Relaxed structures: Ni3In7

In Ni3In7, one In atom in 28 (4-fold site) was replaced by Mg or Pb. All runs used one cell of 40 atoms, in which the atoms and the lattice relaxed.

Ni3In7 (Im-3m), relaxed in r2SCAN:
{"group": "Im-3m", "cell": {"a": 9.182}, "sites": [["In", "12d", 0, 0.25, 0.5], ["In", "16f", 0.1607, 0.1607, 0.1607], ["Ni", "12e", 0, 0, 0.3553]]}

Ni3In7 (Im-3m), relaxed in PBEsol:
{"group": "Im-3m", "cell": {"a": 9.122}, "sites": [["In", "12d", 0, 0.25, 0.5], ["In", "16f", 0.1608, 0.1608, 0.1608], ["Ni", "12e", 0, 0, 0.3547]]}

Ni3In7 (Im-3m), relaxed in HSE06:
{"group": "Im-3m", "cell": {"a": 9.182}, "sites": [["In", "12d", 0, 0.25, 0.5], ["In", "16f", 0.1606, 0.1606, 0.1606], ["Ni", "12e", 0, 0, 0.3545]]}

Ni3In7 (Im-3m), relaxed in HSEsol:
{"group": "Im-3m", "cell": {"a": 9.07}, "sites": [["In", "12d", 0, 0.25, 0.5], ["In", "16f", 0.1605, 0.1605, 0.1605], ["Ni", "12e", 0, 0, 0.3544]]}

Mg substituting for In (4-fold site) in Ni3In7 (Im-3m), 1 in 28, relaxed in r2SCAN:
{"group": "P-4m2", "cell": {"a": 9.161, "c": 9.199}, "sites": [["In", "1b", 0.5, 0.5, 0], ["In", "1c", 0.5, 0.5, 0.5], ["In", "1d", 0, 0, 0.5], ["In", "4j", 0, 0.2468, 0.7579], ["In", "4k", 0.2495, 0.5, 0.751], ["In", "8l", 0.1603, 0.34, 0.4128], ["In", "8l", 0.1604, 0.338, 0.0917], ["Mg", "1a", 0, 0, 0], ["Ni", "2g", 0, 0.5, 0.6104], ["Ni", "2g", 0, 0.5, 0.8972], ["Ni", "4j", 0, 0.1458, 0.2532], ["Ni", "4k", 0.3552, 0.5, 0.2499]]}

Mg substituting for In (4-fold site) in Ni3In7 (Im-3m), 1 in 28, relaxed in PBEsol:
{"group": "P-4m2", "cell": {"a": 9.105, "c": 9.137}, "sites": [["In", "1b", 0.5, 0.5, 0], ["In", "1c", 0.5, 0.5, 0.5], ["In", "1d", 0, 0, 0.5], ["In", "4j", 0, 0.2471, 0.7568], ["In", "4k", 0.2496, 0.5, 0.7511], ["In", "8l", 0.1605, 0.3399, 0.4128], ["In", "8l", 0.1606, 0.338, 0.0914], ["Mg", "1a", 0, 0, 0], ["Ni", "2g", 0, 0.5, 0.6094], ["Ni", "2g", 0, 0.5, 0.8976], ["Ni", "4j", 0, 0.1463, 0.253], ["Ni", "4k", 0.3547, 0.5, 0.25]]}

Mg substituting for In (4-fold site) in Ni3In7 (Im-3m), 1 in 28, relaxed in HSE06:
{"group": "P-4m2", "cell": {"a": 9.166, "c": 9.192}, "sites": [["In", "1b", 0.5, 0.5, 0], ["In", "1c", 0.5, 0.5, 0.5], ["In", "1d", 0, 0, 0.5], ["In", "4j", 0, 0.2468, 0.7568], ["In", "4k", 0.2494, 0.5, 0.751], ["In", "8l", 0.1603, 0.3402, 0.4125], ["In", "8l", 0.1604, 0.3384, 0.0915], ["Mg", "1a", 0, 0, 0], ["Ni", "2g", 0, 0.5, 0.6092], ["Ni", "2g", 0, 0.5, 0.8975], ["Ni", "4j", 0, 0.147, 0.253], ["Ni", "4k", 0.3547, 0.5, 0.2499]]}

Mg substituting for In (4-fold site) in Ni3In7 (Im-3m), 1 in 28, relaxed in HSEsol:
{"group": "P-4m2", "cell": {"a": 9.054, "c": 9.082}, "sites": [["In", "1b", 0.5, 0.5, 0], ["In", "1c", 0.5, 0.5, 0.5], ["In", "1d", 0, 0, 0.5], ["In", "4j", 0, 0.247, 0.7564], ["In", "4k", 0.2495, 0.5, 0.751], ["In", "8l", 0.1603, 0.3402, 0.4126], ["In", "8l", 0.1604, 0.3384, 0.0916], ["Mg", "1a", 0, 0, 0], ["Ni", "2g", 0, 0.5, 0.609], ["Ni", "2g", 0, 0.5, 0.8977], ["Ni", "4j", 0, 0.1472, 0.2534], ["Ni", "4k", 0.3545, 0.5, 0.2499]]}

Pb substituting for In (4-fold site) in Ni3In7 (Im-3m), 1 in 28, relaxed in r2SCAN:
{"group": "P-4m2", "cell": {"a": 9.197, "c": 9.193}, "sites": [["In", "1b", 0.5, 0.5, 0], ["In", "1c", 0.5, 0.5, 0.5], ["In", "1d", 0, 0, 0.5], ["In", "4j", 0, 0.2517, 0.7428], ["In", "4k", 0.2501, 0.5, 0.7503], ["In", "8l", 0.161, 0.3399, 0.0886], ["In", "8l", 0.1616, 0.3397, 0.4102], ["Ni", "2g", 0, 0.5, 0.6027], ["Ni", "2g", 0, 0.5, 0.8936], ["Ni", "4j", 0, 0.1465, 0.2517], ["Ni", "4k", 0.3557, 0.5, 0.2498], ["Pb", "1a", 0, 0, 0]]}

Pb substituting for In (4-fold site) in Ni3In7 (Im-3m), 1 in 28, relaxed in PBEsol:
{"group": "P-4m2", "cell": {"a": 9.137, "c": 9.137}, "sites": [["In", "1b", 0.5, 0.5, 0], ["In", "1c", 0.5, 0.5, 0.5], ["In", "1d", 0, 0, 0.5], ["In", "4j", 0, 0.2516, 0.7435], ["In", "4k", 0.2501, 0.5, 0.7501], ["In", "8l", 0.1612, 0.3398, 0.0887], ["In", "8l", 0.1617, 0.3396, 0.4104], ["Ni", "2g", 0, 0.5, 0.6025], ["Ni", "2g", 0, 0.5, 0.8942], ["Ni", "4j", 0, 0.1469, 0.2518], ["Ni", "4k", 0.3552, 0.5, 0.2498], ["Pb", "1a", 0, 0, 0]]}

Pb substituting for In (4-fold site) in Ni3In7 (Im-3m), 1 in 28, relaxed in HSE06:
{"group": "P-4m2", "cell": {"a": 9.196, "c": 9.191}, "sites": [["In", "1b", 0.5, 0.5, 0], ["In", "1c", 0.5, 0.5, 0.5], ["In", "1d", 0, 0, 0.5], ["In", "4j", 0, 0.2519, 0.7433], ["In", "4k", 0.2503, 0.5, 0.7502], ["In", "8l", 0.1609, 0.3399, 0.0888], ["In", "8l", 0.1615, 0.3398, 0.4101], ["Ni", "2g", 0, 0.5, 0.6022], ["Ni", "2g", 0, 0.5, 0.8944], ["Ni", "4j", 0, 0.1465, 0.2512], ["Ni", "4k", 0.3549, 0.5, 0.2497], ["Pb", "1a", 0, 0, 0]]}

Pb substituting for In (4-fold site) in Ni3In7 (Im-3m), 1 in 28, relaxed in HSEsol:
{"group": "P-4m2", "cell": {"a": 9.083, "c": 9.08}, "sites": [["In", "1b", 0.5, 0.5, 0], ["In", "1c", 0.5, 0.5, 0.5], ["In", "1d", 0, 0, 0.5], ["In", "4j", 0, 0.2519, 0.7432], ["In", "4k", 0.2502, 0.5, 0.7502], ["In", "8l", 0.1609, 0.34, 0.0888], ["In", "8l", 0.1614, 0.3398, 0.41], ["Ni", "2g", 0, 0.5, 0.6019], ["Ni", "2g", 0, 0.5, 0.8944], ["Ni", "4j", 0, 0.1465, 0.2511], ["Ni", "4k", 0.3547, 0.5, 0.2497], ["Pb", "1a", 0, 0, 0]]}
